Relaxed structures: Al6P3AsSb2

One point defect at a time was put into Al6P3AsSb2: P-on-Al antisite (site 5 of 6); As-on-Sb antisite (site 1 of 2). The perfect cell has 24 atoms. Its lattice was held, and the atoms relaxed.

Al6P3AsSb2 (Pm), relaxed in TM (VASP):
{"group": "Pm", "cell": {"a": 5.7, "b": 4.033, "c": 12.123, "beta": 90.0}, "sites": [["Al", "1a", 0.0358, 0, 0.3271], ["Al", "1a", 0.9783, 0, 0.6581], ["Al", "1a", 0.9786, 0, 0.0135], ["Al", "1b", 0.479, 0.5, 0.1517], ["Al", "1b", 0.4947, 0.5, 0.5146], ["Al", "1b", 0.5367, 0.5, 0.8351], ["As", "1a", 0.2506, 0, 0.5025], ["P", "1a", 0.2513, 0, 0.1604], ["P", "1b", 0.7504, 0.5, 0.0035], ["P", "1b", 0.7521, 0.5, 0.6674], ["Sb", "1a", 0.2465, 0, 0.8355], ["Sb", "1b", 0.7459, 0.5, 0.3307]]}

A neutral P-on-Al antisite (site 5 of 6) in Al6P3AsSb2 (Pm), 24-atom cell, relaxed in r2SCAN (VASP):
24
Lattice="5.7327 -4.0541 -0.0003 -5.7327 -4.0541 0.0003 0.0007 4.0541 -12.1731" pbc="T T T"
P -1.462 -1.997 -12.135
P -1.462 1.997 -12.135
Al -0.106 0 -12.007
Al 5.54 0 -12.042
Al -2.994 -2.017 -10.312
Al 2.739 -2.038 -10.313
P -4.327 0 -10.254
P 1.442 0 -10.203
Al 0.212 -4.054 -8.186
Al 0.207 0 -8.17
Sb -1.441 -2.026 -8.142
Sb 4.292 -2.028 -8.143
As 1.518 0 -6.071
As 1.469 -4.054 -6.049
Al -2.855 -2.02 -5.891
Al 2.878 -2.034 -5.891
P -0.156 0 -4.208
Al -0.087 -4.054 -4.143
P -1.422 -2.131 -4.017
P 4.311 -1.923 -4.018
Sb -4.387 -4.054 -2.051
Sb 1.444 -4.054 -1.99
Al -2.671 -2.05 -2.026
Al 3.062 -2.004 -2.027

A neutral P-on-Al antisite (site 5 of 6) in Al6P3AsSb2 (Pm), 24-atom cell, relaxed in PBEsol (VASP):
24
Lattice="5.7206 -4.0496 -0.0003 -5.7206 -4.0496 0.0003 0.0007 4.0496 -12.1655" pbc="T T T"
P -1.456 -1.997 -12.129
P -1.456 1.997 -12.129
Al -0.111 0 -11.994
Al 5.528 0 -12.038
Al -2.993 -2.018 -10.313
Al 2.728 -2.032 -10.313
P -4.313 0 -10.259
P 1.433 0 -10.189
Al 0.214 -4.05 -8.194
Al 0.189 0 -8.158
Sb -1.452 -2.033 -8.139
Sb 4.268 -2.017 -8.14
As 1.467 -4.05 -6.054
As 1.48 0 -6.034
Al -2.85 -2.021 -5.88
Al 2.87 -2.029 -5.88
P -0.175 0 -4.188
Al -0.077 -4.05 -4.143
P -1.39 -2.107 -4.023
P 4.331 -1.943 -4.023
Sb -4.368 -4.05 -2.056
Sb 1.443 -4.05 -1.983
Al -2.651 -2.045 -2.029
Al 3.069 -2.005 -2.029

A neutral P-on-Al antisite (site 5 of 6) in Al6P3AsSb2 (Pm), 24-atom cell, relaxed in TM (VASP):
24
Lattice="5.6997 -4.0331 -0.0002 -5.6997 -4.0331 0.0002 0.0003 4.0331 -12.1227" pbc="T T T"
P -1.456 -1.98 -12.083
P -1.456 1.98 -12.083
Al 5.487 0 -12.007
Al -0.108 0 -11.946
Al -2.985 -2.005 -10.274
Al 2.714 -2.028 -10.274
P -4.308 0 -10.238
P 1.433 0 -10.15
Al 0.219 -4.033 -8.171
Sb -1.445 -2.021 -8.106
Sb 4.255 -2.012 -8.107
Al 0.202 0 -8.124
As 1.472 -4.033 -6.037
As 1.488 0 -6.011
Al -2.832 -2.013 -5.849
Al 2.868 -2.02 -5.849
P -0.197 0 -4.201
Al -0.057 -4.033 -4.128
P -1.382 -2.117 -3.997
P 4.317 -1.916 -3.997
Sb -4.387 -4.033 -2.077
Sb 1.45 -4.033 -1.969
Al -2.644 -2.052 -2.02
Al 3.056 -1.981 -2.02

A neutral As-on-Sb antisite (site 1 of 2) in Al6P3AsSb2 (Pm), 24-atom cell, relaxed in r2SCAN (VASP):
24
Lattice="5.7327 -4.0541 -0.0003 -5.7327 -4.0541 0.0003 0.0007 4.0541 -12.1731" pbc="T T T"
P -1.436 -2.027 -12.149
P -1.431 2.027 -12.059
Al -0.1 -0.007 -11.995
Al 5.633 0.007 -11.995
Al -2.987 -2.027 -10.319
Al 2.802 -2.027 -10.176
P -4.299 -0.001 -10.166
P 1.434 0.001 -10.166
Al 0.104 -4.15 -8.182
As 4.291 -2.027 -8.152
Al 0.104 0.096 -8.182
Sb -1.45 -2.027 -8.145
As 1.437 -4.052 -6.099
Al 2.887 -2.027 -6.071
As 1.437 -0.002 -6.099
Al -2.904 -2.027 -5.914
Al -0.105 -4.048 -4.177
Al -0.105 -0.006 -4.177
P 4.31 -2.027 -4.134
P -1.426 -2.027 -4.036
Al 3.084 -2.027 -2.057
Sb -4.31 -4.054 -2.003
Sb 1.423 -4.054 -2.004
Al -2.65 -2.027 -1.967

A neutral As-on-Sb antisite (site 1 of 2) in Al6P3AsSb2 (Pm), 24-atom cell, relaxed in PBEsol (VASP):
24
Lattice="5.7206 -4.0496 -0.0003 -5.7206 -4.0496 0.0003 0.0007 4.0496 -12.1655" pbc="T T T"
P -1.432 -2.025 -12.145
Al -0.102 -0.007 -11.985
Al 5.618 0.007 -11.986
P -1.426 2.025 -12.048
Al -2.983 -2.025 -10.319
Al 2.793 -2.025 -10.172
P -4.287 0.001 -10.162
P 1.434 -0.001 -10.162
Al 0.105 -4.146 -8.182
Al 0.105 0.096 -8.182
Sb -1.451 -2.025 -8.142
As 4.279 -2.025 -8.149
As 1.434 -4.046 -6.097
Al 2.883 -2.025 -6.066
As 1.434 -0.003 -6.097
Al -2.895 -2.025 -5.904
Al -0.105 -4.044 -4.173
Al -0.105 -0.006 -4.173
P 4.303 -2.025 -4.131
P -1.421 -2.025 -4.027
Al 3.079 -2.025 -2.058
Sb -4.304 -4.05 -2
Sb 1.417 -4.049 -2
Al -2.642 -2.025 -1.96

A neutral As-on-Sb antisite (site 1 of 2) in Al6P3AsSb2 (Pm), 24-atom cell, relaxed in TM (VASP):
24
Lattice="5.6997 -4.0331 -0.0002 -5.6997 -4.0331 0.0002 0.0003 4.0331 -12.1227" pbc="T T T"
P -1.427 -2.017 -12.103
P -1.421 2.017 -11.999
Al -0.104 -0.007 -11.94
Al 5.596 0.007 -11.94
Al -2.974 -2.017 -10.286
Al 2.78 -2.017 -10.133
P -4.271 0.001 -10.126
P 1.429 -0.001 -10.126
Al 0.106 -4.131 -8.153
Al 0.106 0.098 -8.153
Sb -1.447 -2.017 -8.112
As 4.262 -2.017 -8.121
As 1.429 -4.029 -6.077
As 1.429 -0.004 -6.077
Al 2.872 -2.017 -6.047
Al -2.886 -2.017 -5.878
Al -0.106 -4.027 -4.162
Al -0.106 -0.006 -4.162
P 4.287 -2.017 -4.122
P -1.416 -2.017 -4.01
Al 3.074 -2.017 -2.055
Sb -4.289 -4.033 -1.993
Sb 1.41 -4.033 -1.993
Al -2.627 -2.017 -1.948
